Trigonal CrBC from first principles

The starting structure is that of MoB2 (R-3m), with Mo replaced by Cr and half of the B replaced by C in one ordered arrangement.

rev-vdW-DF2: plane-wave DFT (VASP), gave the structure

Computing times, on virtual CPUs of a shared server
Method | k-points | One run
rev-vdW-DF2 (VASP) | 17×17×17 | 2.3 min on 2 CPUs
revTPSS (VASP) | 17×17×17 | 2.4 min on 6 CPUs
One run is the wall time to compute the 6-atom cell from scratch, at fixed geometry with those k-points, plus any analysis of its bands, orbitals and charges, which differs between methods.

A machine-learned potential finds that this structure, once disturbed, distorts and gains at least 223 meV per atom. The density of states is a broadened average over interpolated bands, and can be 20% or more from the value at the Fermi level itself. The properties listed below are for a state with no moment on Cr. The formation energy's elemental references include diamond-cubic C.

The crystal is trigonal (R-3m). Its primitive cell in JSON:
{"lattice_angstrom": [[1.3226, 2.2909, 0.0], [-1.3226, 2.2909, 0.0], [0.0, -1.5273, 7.6116]], "species": ["B", "B", "C", "C", "Cr", "Cr"], "fractional": [[0.8174, 0.8174, 0.4523], [0.1826, 0.1826, 0.5477], [0.3242, 0.3242, 0.9727], [0.6758, 0.6758, 0.0273], [0.9105, 0.9105, 0.7314], [0.0895, 0.0895, 0.2686]]}

In rev-vdW-DF2 it is unstable against its elements.

Formation energy (eV/atom): rev-vdW-DF2 gives 0.301
Volume per atom (Å³): rev-vdW-DF2 gives 7.69
Density of states at E_F (states/eV per atom): rev-vdW-DF2 gives 0.69

It has no band gap in rev-vdW-DF2, and the states at the Fermi level are mainly Cr d.